Tetragonal PbGe9 from first principles

PbGe9 was derived from SnGe9 (I-4m2; itself made from Ge by substitution) by replacing Sn by Pb.

Method
r2SCAN: meta-GGA DFT (VASP), gave the structure
MACE-MPA-0: machine-learned potential, relaxed for itself

Computing times, on virtual CPUs of a shared Intel Xeon server
Method | k-points | One run
r2SCAN (VASP) | 7×7×7 | 2.5 min on 6 CPUs
mBEEF (VASP) | 7×7×7 | 3.6 min on 6 CPUs
HSE06 (VASP) | 4×4×4 | 32 min on 16 CPUs
MACE-MPA-0 | n/a | under 1 s on 1 CPU
One run is the wall time to compute the 10-atom cell from scratch, at fixed geometry with those k-points, plus any analysis of its bands, orbitals and charges, which differs between methods.

The density of states is a broadened average over interpolated bands, and can be 20% or more from the value at the Fermi level itself.

Properties
Formation energy (eV/atom): r2SCAN gives 0.083, MACE-MPA-0 gives 0.075
Volume per atom (Å³): r2SCAN gives 24.48, MACE-MPA-0 gives 24.97
Bulk modulus (GPa): MACE-MPA-0 gives 61
Density of states at E_F (states/eV per atom): r2SCAN gives 0.04

It has no band gap in r2SCAN, and the states at the Fermi level are mainly Ge p and Ge s.

Stability
At 0 K, MACE-MPA-0 finds no imaginary vibration in a supercell of 40 atoms. In r2SCAN it is unstable against its elements.

Structure
The crystal is tetragonal (I-4m2). Its primitive cell in fractional coordinates:
a, b, c = 4.097, 4.097, 14.869 Å; α, β, γ = 97.92°, 82.08°, 90°
Ge 0.5958 0.4042 0.8084
Ge 0.0479 0.4521 0.9041
Ge 0 0 0
Ge 0.4521 0.0479 0.0959
Ge 0.4042 0.5958 0.1916
Ge 0.856 0.644 0.2879
Ge 0.8085 0.1915 0.383
Ge 0.1915 0.8085 0.617
Ge 0.644 0.856 0.7121
Pb 0.25 0.25 0.5